Relaxed structures: NaGe6

In NaGe6, every Na atom was replaced by Li, Mg, K or Ba. Each began in the structure of NaGe6, and the atoms and the lattice relaxed within its symmetry.

NaGe6 (Cmcm), relaxed in r2SCAN:
{"group": "Cmcm", "cell": {"a": 4.065, "b": 11.778, "c": 13.02}, "sites": [["Ge", "8f", 0, 0.0734, 0.1555], ["Ge", "8f", 0, 0.2582, 0.0563], ["Ge", "8f", 0, 0.4732, 0.0928], ["Na", "4c", 0, 0.1975, 0.75]]}

NaGe6 (Cmcm), relaxed in HISS:
{"group": "Cmcm", "cell": {"a": 4.057, "b": 11.657, "c": 12.997}, "sites": [["Ge", "8f", 0, 0.0739, 0.1557], ["Ge", "8f", 0, 0.2584, 0.0554], ["Ge", "8f", 0, 0.4738, 0.0928], ["Na", "4c", 0, 0.1983, 0.75]]}

LiGe6 (Cmcm), unstable to distortion according to a learned potential, relaxed in PBEsol:
{"group": "Cmcm", "cell": {"a": 4.029, "b": 11.723, "c": 12.834}, "sites": [["Ge", "8f", 0, 0.0749, 0.1554], ["Ge", "8f", 0, 0.2589, 0.0577], ["Ge", "8f", 0, 0.4722, 0.0944], ["Li", "4c", 0, 0.1662, 0.75]]}

LiGe6 (Cmcm), unstable to distortion according to a learned potential, relaxed in HSE06:
{"group": "Cmcm", "cell": {"a": 4.031, "b": 11.778, "c": 12.897}, "sites": [["Ge", "8f", 0, 0.0757, 0.1556], ["Ge", "8f", 0, 0.2592, 0.0576], ["Ge", "8f", 0, 0.4731, 0.0941], ["Li", "4c", 0, 0.162, 0.75]]}

MgGe6 (Cmcm), relaxed in PBEsol:
{"group": "Cmcm", "cell": {"a": 4.005, "b": 11.709, "c": 12.935}, "sites": [["Ge", "8f", 0, 0.0717, 0.156], ["Ge", "8f", 0, 0.2586, 0.0595], ["Ge", "8f", 0, 0.4695, 0.0933], ["Mg", "4c", 0, 0.1923, 0.75]]}

MgGe6 (Cmcm), relaxed in HSE06 (doubtful: it relaxed to a cell whose proportions differ from the given one's by over 8%):
{"group": "Cmcm", "cell": {"a": 4.117, "b": 11.325, "c": 13.214}, "sites": [["Ge", "8f", 0, 0.0699, 0.1572], ["Ge", "8f", 0, 0.2573, 0.0551], ["Ge", "8f", 0, 0.4715, 0.0924], ["Mg", "4c", 0, 0.2095, 0.75]]}

KGe6 (Cmcm), relaxed in PBEsol:
{"group": "Cmcm", "cell": {"a": 4.153, "b": 11.721, "c": 13.172}, "sites": [["Ge", "8f", 0, 0.0716, 0.1545], ["Ge", "8f", 0, 0.2576, 0.0532], ["Ge", "8f", 0, 0.4736, 0.0918], ["K", "4c", 0, 0.2051, 0.75]]}

KGe6 (Cmcm), relaxed in HISS:
{"group": "Cmcm", "cell": {"a": 4.101, "b": 11.802, "c": 13.17}, "sites": [["Ge", "8f", 0, 0.0729, 0.1548], ["Ge", "8f", 0, 0.2582, 0.0537], ["Ge", "8f", 0, 0.4746, 0.0913], ["K", "4c", 0, 0.2025, 0.75]]}

KGe6 (Cmcm), relaxed in HSE06:
{"group": "Cmcm", "cell": {"a": 4.138, "b": 11.858, "c": 13.258}, "sites": [["Ge", "8f", 0, 0.0727, 0.1547], ["Ge", "8f", 0, 0.2581, 0.0536], ["Ge", "8f", 0, 0.4743, 0.0914], ["K", "4c", 0, 0.2033, 0.75]]}

BaGe6 (Cmcm), relaxed in r2SCAN:
{"group": "Cmcm", "cell": {"a": 4.09, "b": 12.804, "c": 12.843}, "sites": [["Ba", "4c", 0, 0.1843, 0.75], ["Ge", "8f", 0, 0.081, 0.1524], ["Ge", "8f", 0, 0.258, 0.0559], ["Ge", "8f", 0, 0.4817, 0.0946]]}

BaGe6 (Cmcm), relaxed in PBEsol:
{"group": "Cmcm", "cell": {"a": 4.115, "b": 12.481, "c": 12.738}, "sites": [["Ba", "4c", 0, 0.1897, 0.75], ["Ge", "8f", 0, 0.0792, 0.1522], ["Ge", "8f", 0, 0.2599, 0.0553], ["Ge", "8f", 0, 0.4786, 0.0954]]}

BaGe6 (Cmcm), relaxed in HSE06:
{"group": "Cmcm", "cell": {"a": 4.094, "b": 12.778, "c": 12.836}, "sites": [["Ba", "4c", 0, 0.1845, 0.75], ["Ge", "8f", 0, 0.0813, 0.1524], ["Ge", "8f", 0, 0.259, 0.0558], ["Ge", "8f", 0, 0.4816, 0.0949]]}

MgGe6 (Cmcm), held on the lattice of NaGe6, relaxed in r2SCAN:
{"group": "Cmcm", "cell": {"a": 4.065, "b": 11.778, "c": 13.019}, "sites": [["Ge", "8f", 0, 0.0693, 0.1561], ["Ge", "8f", 0, 0.2582, 0.0597], ["Ge", "8f", 0, 0.4696, 0.0925], ["Mg", "4c", 0, 0.1839, 0.75]]}

MgGe6 (Cmcm), held on the lattice of NaGe6, relaxed in PBEsol:
{"group": "Cmcm", "cell": {"a": 4.089, "b": 11.659, "c": 13.008}, "sites": [["Ge", "8f", 0, 0.0707, 0.1559], ["Ge", "8f", 0, 0.2583, 0.058], ["Ge", "8f", 0, 0.4701, 0.0934], ["Mg", "4c", 0, 0.1974, 0.75]]}

MgGe6 (Cmcm), held on the lattice of NaGe6, relaxed in HSE06:
{"group": "Cmcm", "cell": {"a": 4.082, "b": 11.743, "c": 13.057}, "sites": [["Ge", "8f", 0, 0.0706, 0.1561], ["Ge", "8f", 0, 0.2584, 0.058], ["Ge", "8f", 0, 0.4703, 0.0927], ["Mg", "4c", 0, 0.197, 0.75]]}
